Monoclinic Sr2InNbN4 from first principles

The starting structure is that of SrHfN2 (R-3m), with Hf replaced by equal parts of In and Nb in one ordered arrangement.

How was it computed?
We optimised the atoms and lattice with plane-wave PBE in VASP, keeping the symmetry. We then ran the hybrid PBE0@PBE (GPAW) on the result. For comparison we relaxed it with the machine-learned potential PET-MAD-S 1.6+D3(BJ).

Computing times, on virtual CPUs of a shared server
Method | k-points | One run
PBE (VASP) | 8×8×4 | not given
mBJ (VASP) | 8×8×4 | not given
PBE0@PBE (GPAW) | 5×5×3 | 6.8 min on 8 CPUs
PET-MAD-S 1.6+D3(BJ) | n/a | under 1 s on 1 CPU
One run is the wall time to compute the 8-atom cell from scratch, at fixed geometry with those k-points, plus any analysis of its bands, orbitals and charges, which differs between methods.

A machine-learned potential finds that this structure, once disturbed, distorts and gains at least 38 meV per atom. The PBE0@PBE k-mesh misses a band edge, which was reached by a step of 0.17 eV along the PBE bands.

What does the calculation predict?
Property | Method and value
Band gap (eV) | PBE gives 0.45, PBE0@PBE gives 2.12
Formation energy (eV/atom) | PBE gives −0.573, PET-MAD-S 1.6+D3(BJ) gives −0.896
Volume per atom (Å³) | PBE gives 14.49, PET-MAD-S 1.6+D3(BJ) gives 13.95
Bulk modulus (GPa) | PET-MAD-S 1.6+D3(BJ) gives 155
Harmonic-mean electron mass (m_e) | PBE gives 0.349
Harmonic-mean hole mass (m_e) | PBE gives 0.48

In PBE the gap is indirect; the valence edge is mainly N p; the conduction edge is mainly Nb d and Sr d.

What is known of its stability?
At 0 K, PET-MAD-S 1.6+D3(BJ) finds it unstable, with imaginary vibration at the zone centre (down to 221i cm⁻¹).

Where are the atoms?
Monoclinic, C2/m (No. 12), with a = 11.716 Å, b = 3.324 Å, c = 6.026 Å, β = 98.9°
N 4i (0.8975, 0, 0.097), 4i (0.5994, 0, 0.342)
Sr 4i (0.2535, 0, 0.254)
Nb 2b (0, 1/2, 0)
In 2c (0, 0, 1/2)